Relaxed structures: GaSc3O6

Biaxial strain was applied to GaSc3O6 in the (0001) plane. Positive strain is tensile. The atoms and the rest of the lattice relaxed, so that the only stress is the imposed one.

GaSc3O6 (R3), -2% biaxial strain in the (0001) plane, relaxed in r2SCAN (VASP):
{"group": "R3", "cell": {"a": 5.157, "c": 14.328}, "sites": [["Ga", "3a", 0, 0, 0.1486], ["O", "9b", 0.0069, 0.7089, 0.2476], ["O", "9b", 0.0148, 0.3687, 0.4173], ["Sc", "3a", 0, 0, 0.3575], ["Sc", "3a", 0, 0, 0.6448], ["Sc", "3a", 0, 0, 0.8543]]}

GaSc3O6 (R3), -2% biaxial strain in the (0001) plane, relaxed in PBEsol (Quantum ESPRESSO):
{"group": "R3", "cell": {"a": 5.132, "c": 14.238}, "sites": [["Ga", "3a", 0, 0, 0.148], ["O", "9b", 0.006, 0.7077, 0.248], ["O", "9b", 0.0171, 0.3689, 0.4171], ["Sc", "3a", 0, 0, 0.3574], ["Sc", "3a", 0, 0, 0.6447], ["Sc", "3a", 0, 0, 0.8546]]}

GaSc3O6 (R3), -1% biaxial strain in the (0001) plane, relaxed in r2SCAN (VASP):
{"group": "R3", "cell": {"a": 5.21, "c": 14.195}, "sites": [["Ga", "3a", 0, 0, 0.8523], ["O", "9b", 0.036, 0.3488, 0.916], ["O", "9b", 0.0428, 0.6735, 0.419], ["Sc", "3a", 0, 0, 0.1447], ["Sc", "3a", 0, 0, 0.3557], ["Sc", "3a", 0, 0, 0.6422]]}

GaSc3O6 (R3), -1% biaxial strain in the (0001) plane, relaxed in PBEsol (Quantum ESPRESSO):
{"group": "R3", "cell": {"a": 5.184, "c": 14.1}, "sites": [["Ga", "3a", 0, 0, 0.8528], ["O", "9b", 0.0363, 0.3511, 0.9163], ["O", "9b", 0.0416, 0.6727, 0.4186], ["Sc", "3a", 0, 0, 0.1444], ["Sc", "3a", 0, 0, 0.3559], ["Sc", "3a", 0, 0, 0.6423]]}

GaSc3O6 (R3), +1% biaxial strain in the (0001) plane, relaxed in r2SCAN (VASP):
{"group": "R3", "cell": {"a": 5.315, "c": 13.939}, "sites": [["Ga", "3a", 0, 0, 0.1462], ["O", "9b", 0.0068, 0.7104, 0.2478], ["O", "9b", 0.0167, 0.3707, 0.4172], ["Sc", "3a", 0, 0, 0.3582], ["Sc", "3a", 0, 0, 0.6431], ["Sc", "3a", 0, 0, 0.8572]]}

GaSc3O6 (R3), +1% biaxial strain in the (0001) plane, relaxed in PBEsol (Quantum ESPRESSO):
{"group": "R3", "cell": {"a": 5.289, "c": 13.837}, "sites": [["Ga", "3a", 0, 0, 0.8544], ["O", "9b", 0.0376, 0.3524, 0.9163], ["O", "9b", 0.0426, 0.6726, 0.4184], ["Sc", "3a", 0, 0, 0.1424], ["Sc", "3a", 0, 0, 0.3571], ["Sc", "3a", 0, 0, 0.6419]]}

GaSc3O6 (R3), +2% biaxial strain in the (0001) plane, relaxed in r2SCAN (VASP):
{"group": "R3", "cell": {"a": 5.368, "c": 13.818}, "sites": [["Ga", "3a", 0, 0, 0.8545], ["O", "9b", 0.038, 0.3506, 0.9161], ["O", "9b", 0.0442, 0.6735, 0.4188], ["Sc", "3a", 0, 0, 0.1418], ["Sc", "3a", 0, 0, 0.3574], ["Sc", "3a", 0, 0, 0.6416]]}

GaSc3O6 (R3), +2% biaxial strain in the (0001) plane, relaxed in PBEsol (Quantum ESPRESSO):
{"group": "R3", "cell": {"a": 5.341, "c": 13.714}, "sites": [["Ga", "3a", 0, 0, 0.8551], ["O", "9b", 0.0383, 0.353, 0.9164], ["O", "9b", 0.043, 0.6726, 0.4183], ["Sc", "3a", 0, 0, 0.1415], ["Sc", "3a", 0, 0, 0.3576], ["Sc", "3a", 0, 0, 0.6417]]}

GaSc3O6 (R3), +2% biaxial strain in the (0001) plane, other dimensions held, relaxed in r2SCAN (VASP):
{"group": "R3", "cell": {"a": 5.368, "c": 14.066}, "sites": [["Ga", "3a", 0, 0, 0.8541], ["O", "9b", 0.0371, 0.3504, 0.9158], ["O", "9b", 0.0433, 0.6731, 0.4185], ["Sc", "3a", 0, 0, 0.1432], ["Sc", "3a", 0, 0, 0.3569], ["Sc", "3a", 0, 0, 0.6426]]}

GaSc3O6 (R3), +2% biaxial strain in the (0001) plane, other dimensions held, relaxed in PBEsol (Quantum ESPRESSO):
{"group": "R3", "cell": {"a": 5.341, "c": 13.967}, "sites": [["Ga", "3a", 0, 0, 0.8547], ["O", "9b", 0.0373, 0.3528, 0.9161], ["O", "9b", 0.042, 0.6722, 0.4181], ["Sc", "3a", 0, 0, 0.1429], ["Sc", "3a", 0, 0, 0.3571], ["Sc", "3a", 0, 0, 0.6428]]}
